Relaxed structures: RbTlBi2O4

In RbTlBi2O4, a fraction x of the Rb atoms was replaced by Cs. Every composition used one cell of 16 atoms with 2 of these sites, and the atoms and the lattice relaxed.

RbTlBi2O4 (C2), relaxed in PBE (Quantum ESPRESSO) (doubtful):
{"group": "C2", "cell": {"a": 7.916, "b": 9.577, "c": 5.992, "beta": 125.63}, "sites": [["Bi", "2a", 0, 0.0886, 0], ["Bi", "2b", 0, 0.9084, 0.5], ["O", "4c", 0.1974, 0.9518, 0.9705], ["O", "4c", 0.2044, 0.039, 0.4694], ["Rb", "2a", 0, 0.6458, 0], ["Tl", "2b", 0, 0.3757, 0.5]]}

CsTlBi2O4 (C2), relaxed in PBE (Quantum ESPRESSO):
{"group": "C2", "cell": {"a": 7.894, "b": 11.115, "c": 5.932, "beta": 126.53}, "sites": [["Bi", "2a", 0, 0.0747, 0], ["Bi", "2b", 0, 0.9157, 0.5], ["Cs", "2a", 0, 0.6524, 0], ["O", "4c", 0.203, 0.9606, 0.9733], ["O", "4c", 0.2091, 0.0254, 0.4709], ["Tl", "2b", 0, 0.3852, 0.5]]}
